Relaxed structures: Mo2Se3Te

In Mo2Se3Te, one Mo atom in 8 (next to 3 Se and 3 Te) was replaced by V, Nb or Sb. All runs used one cell of 24 atoms, in which the atoms and the lattice relaxed.

V substituting for Mo (next to 3 Se and 3 Te) in Mo2Se3Te (Pmn21), 1 in 8, spin-polarized, relaxed in PBE+D3(BJ) (GPAW):
24
Lattice="-3.3139 -0.0019 -5.7641 3.3139 -0.0019 -5.7641 0 -13.0258 -0.0044" pbc="T T T"
Se 0 -11.367 -9.619
V 0 -6.536 -9.627
Se 0 -1.658 -9.59
Mo 0 -13.017 -7.687
Te 0 -8.378 -7.725
Se 0 -4.921 -7.728
Se -1.655 -11.368 -6.713
Se 1.655 -11.368 -6.713
Mo -1.685 -6.509 -6.729
Mo 1.685 -6.509 -6.729
Se -1.656 -1.661 -6.731
Se 1.656 -1.661 -6.731
Se -1.686 -8.131 -4.79
Se 1.686 -8.131 -4.79
Te -1.675 -4.638 -4.801
Te 1.675 -4.638 -4.801
Mo -1.657 -0.009 -4.801
Mo 1.657 -0.009 -4.801
Se 0 -11.366 -3.856
Mo 0 -6.525 -3.825
Se 0 -1.657 -3.827
Mo 0 -13.014 -1.923
Te 0 -8.433 -1.928
Se 0 -4.851 -1.928

Nb substituting for Mo (next to 3 Se and 3 Te) in Mo2Se3Te (Pmn21), 1 in 8, relaxed in PBE+D3(BJ) (GPAW):
24
Lattice="-3.3056 0.0064 -5.7922 3.3056 0.0064 -5.7922 0 -13.126 0.0147" pbc="T T T"
Se 0 -11.451 -9.641
Nb 0 -6.581 -9.648
Se 0 -1.639 -9.635
Mo 0 -13.101 -7.703
Te 0 -8.5 -7.701
Se 0 -4.899 -7.702
Se -1.653 -1.645 -6.763
Se 1.653 -1.645 -6.763
Se -1.654 -11.455 -6.72
Se 1.654 -11.455 -6.72
Mo -1.649 -6.548 -6.74
Mo 1.649 -6.548 -6.74
Te -1.63 -4.616 -4.852
Te 1.63 -4.616 -4.852
Se -1.634 -8.239 -4.832
Se 1.634 -8.239 -4.832
Mo -1.653 0.002 -4.823
Mo 1.653 0.002 -4.823
Mo 0 -6.578 -3.866
Se 0 -11.456 -3.848
Se 0 -1.644 -3.841
Mo 0 -13.107 -1.912
Te 0 -8.46 -1.948
Se 0 -4.939 -1.929

Sb substituting for Mo (next to 3 Se and 3 Te) in Mo2Se3Te (Pmn21), 1 in 8, relaxed in PBE+D3(BJ) (GPAW):
24
Lattice="-3.3407 -0.006 -5.8533 3.3407 -0.006 -5.8533 0 -13.2215 -0.0137" pbc="T T T"
Se 0 -11.591 -9.768
Se 0 -1.666 -9.74
Sb 0 -6.649 -9.399
Mo 0 -0.014 -7.8
Se 0 -4.671 -7.647
Te 0 -8.784 -7.45
Mo -1.614 -6.587 -6.936
Mo 1.614 -6.587 -6.936
Se -1.683 -11.604 -6.832
Se 1.683 -11.604 -6.832
Se -1.677 -1.665 -6.833
Se 1.677 -1.665 -6.833
Se -1.637 -8.266 -5.029
Se 1.637 -8.266 -5.029
Te -1.575 -4.67 -4.998
Te 1.575 -4.67 -4.998
Mo -1.67 -0.022 -4.875
Mo 1.67 -0.022 -4.875
Mo 0 -6.631 -3.965
Se 0 -11.58 -3.926
Se 0 -1.664 -3.889
Te 0 -8.47 -2.035
Se 0 -5.003 -2.027
Mo 0 -0.008 -1.962
